Crystal record: CsBiO2 (R-3m)

CsBiO2 was modelled from RbBiO2 (R-3m; itself made from SrO by substitution) by replacing Rb by Cs.

Structure relaxed by PBE in the program Quantum ESPRESSO. Also run on that structure: G0W0@PBE (VASP) and mBJ (VASP). Relaxed separately: the machine-learned potential MACE-MPA-0.

Computing times, on virtual CPUs of a shared server
Method | k-points | One run
PBE (Quantum ESPRESSO) | 10×10×10 | 2.5 min on 1 CPU
mBJ (VASP) | 10×10×10 | not given
PBE0@PBE (GPAW) | 5×5×5 | not given
G0W0@PBE (VASP) | 4×4×4 | not given
MACE-MPA-0 | n/a | under 1 s on 1 CPU
One run is the wall time to compute the 4-atom cell from scratch, at fixed geometry with those k-points, plus any analysis of its bands, orbitals and charges, which differs between methods.

A machine-learned potential finds that this structure, once disturbed, distorts and gains at least 65 meV per atom. The G0W0@PBE gap is rough, as its k-mesh is coarse. Spin-orbit coupling is left out of the properties listed below, though the crystal holds Bi. In PBE, the valence edge lies off the points of symmetry and was only roughly located, which at times puts the hole mass 10% or more off.

The crystal is trigonal (R-3m). Its primitive cell in POSCAR format:
CsBiO2
1.0
1.8558 3.2143 0
-1.8558 3.2143 0
0 -2.1429 6.8971
O Cs Bi
2 1 1
Direct
0.2734 0.2734 0.8201
0.7266 0.7266 0.1799
0.5 0.5 0.5
0 0 0

Cs has 6 O at 3.08 Å; Bi has 6 O at 2.48 Å.

Property | Method and value
Band gap (eV) | PBE gives 0.80, G0W0@PBE gives 1.31, mBJ gives 1.63
Formation energy (eV/atom) | PBE gives −1.186, MACE-MPA-0 gives −1.351
Volume per atom (Å³) | PBE gives 20.57, MACE-MPA-0 gives 20.65
Bulk modulus (GPa) | MACE-MPA-0 gives 60
Harmonic-mean electron mass (m_e) | PBE gives 0.336, mBJ gives 0.410
Harmonic-mean hole mass (m_e) | PBE gives 1.59, mBJ gives 2.00

In PBE the gap is indirect; the valence edge is mainly O p; the conduction edge is mainly Bi p. The hybrid PBE0@PBE in the program GPAW disagrees on the band gap, giving 2.37 eV.

At 0 K, PBE finds it unstable, with imaginary vibration at the zone centre (down to 96i cm⁻¹).